Relaxed structures: Mg2CdZnO4

A uniaxial stress strained Mg2CdZnO4 along [110]. Positive strain is tensile. The atoms and the rest of the lattice relaxed, so that the only stress is the imposed one.

Mg2CdZnO4 (P4/mmm), -2% uniaxial strain along [110], relaxed in PBE (VASP):
{"group": "Cmmm", "cell": {"a": 6.175, "b": 6.321, "c": 4.491}, "sites": [["Cd", "2b", 0, 0.5, 0], ["Mg", "4f", 0.25, 0.25, 0.5], ["O", "2c", 0, 0.5, 0.5], ["O", "2d", 0, 0, 0.5], ["O", "4e", 0.25, 0.25, 0], ["Zn", "2a", 0, 0, 0]]}

Mg2CdZnO4 (P4/mmm), -1% uniaxial strain along [110], relaxed in PBE (VASP):
{"group": "Cmmm", "cell": {"a": 6.238, "b": 6.31, "c": 4.473}, "sites": [["Cd", "2b", 0, 0.5, 0], ["Mg", "4f", 0.25, 0.25, 0.5], ["O", "2c", 0, 0.5, 0.5], ["O", "2d", 0, 0, 0.5], ["O", "4e", 0.25, 0.25, 0], ["Zn", "2a", 0, 0, 0]]}

Mg2CdZnO4 (P4/mmm), +1% uniaxial strain along [110], relaxed in PBE (VASP):
{"group": "Cmmm", "cell": {"a": 6.293, "b": 6.364, "c": 4.437}, "sites": [["Cd", "2b", 0, 0.5, 0], ["Mg", "4f", 0.25, 0.25, 0.5], ["O", "2c", 0, 0.5, 0.5], ["O", "2d", 0, 0, 0.5], ["O", "4e", 0.25, 0.25, 0], ["Zn", "2a", 0, 0, 0]]}

Mg2CdZnO4 (P4/mmm), +2% uniaxial strain along [110], relaxed in PBE (VASP):
{"group": "Cmmm", "cell": {"a": 6.286, "b": 6.427, "c": 4.419}, "sites": [["Cd", "2b", 0, 0.5, 0], ["Mg", "4f", 0.25, 0.25, 0.5], ["O", "2c", 0, 0.5, 0.5], ["O", "2d", 0, 0, 0.5], ["O", "4e", 0.25, 0.25, 0], ["Zn", "2a", 0, 0, 0]]}

Mg2CdZnO4 (P4/mmm), +2% uniaxial strain along [110], other dimensions held, relaxed in PBE (VASP):
{"group": "Cmmm", "cell": {"a": 6.301, "b": 6.427, "c": 4.456}, "sites": [["Cd", "2b", 0, 0.5, 0], ["Mg", "4f", 0.25, 0.25, 0.5], ["O", "2c", 0, 0.5, 0.5], ["O", "2d", 0, 0, 0.5], ["O", "4e", 0.25, 0.25, 0], ["Zn", "2a", 0, 0, 0]]}
